Relaxed structures: ZrNb3

Films of ZrNb3 with (010) faces were cut to different thicknesses. Each has the bulk's composition, and bare surfaces. Indices refer to the conventional cell of the ordered crystal (Cmmm). On the cubic axes of the simpler crystal in which Zr and Nb aren't told apart, (010) is of the type {110}. The in-plane lattice was held at the bulk's, and all atoms relaxed.

ZrNb3 (Cmmm), relaxed in PBEsol (Quantum ESPRESSO):
{"group": "Cmmm", "cell": {"a": 3.299, "b": 4.783, "c": 9.371}, "sites": [["Nb", "2d", 0, 0, 0.5], ["Nb", "4l", 0, 0.5, 0.2642], ["Zr", "2a", 0, 0, 0]]}

The (010) surface of ZrNb3 (Cmmm), 4.8 Å film, relaxed in PBEsol (Quantum ESPRESSO):
8
Lattice="9.3717 0 0 0 3.2988 0 0 0 15.3891" pbc="T T F"
Zr 0 1.649 6.488
Nb 4.686 1.649 6.605
Nb 2.446 0 6.659
Nb 6.926 0 6.659
Nb 2.446 1.649 8.73
Nb 6.926 1.649 8.73
Nb 4.686 0 8.784
Zr 0 0 8.901

The (010) surface of ZrNb3 (Cmmm), 7.2 Å film, relaxed in PBEsol (Quantum ESPRESSO):
12
Lattice="9.3717 0 0 0 3.2988 0 0 0 17.7782" pbc="T T F"
Zr 0 1.649 6.391
Nb 4.686 1.649 6.606
Nb 2.472 0 6.686
Nb 6.9 0 6.686
Zr 0 0 8.889
Nb 4.686 0 8.889
Nb 2.404 1.649 8.889
Nb 6.968 1.649 8.889
Nb 2.472 0 11.092
Nb 6.9 0 11.092
Nb 4.686 1.649 11.172
Zr 0 1.649 11.387

The (010) surface of ZrNb3 (Cmmm), 9.6 Å film, relaxed in PBEsol (Quantum ESPRESSO):
16
Lattice="9.3717 0 0 0 3.2988 0 0 0 20.1673" pbc="T T F"
Zr 0 1.649 6.32
Nb 2.476 0 6.719
Nb 6.895 0 6.719
Nb 4.686 1.649 6.659
Zr 0 0 8.799
Nb 4.686 0 8.908
Nb 2.416 1.649 8.923
Nb 6.956 1.649 8.923
Nb 2.416 0 11.244
Nb 6.956 0 11.244
Nb 4.686 1.649 11.259
Zr 0 1.649 11.368
Nb 2.476 1.649 13.448
Nb 6.895 1.649 13.448
Nb 4.686 0 13.508
Zr 0 0 13.847
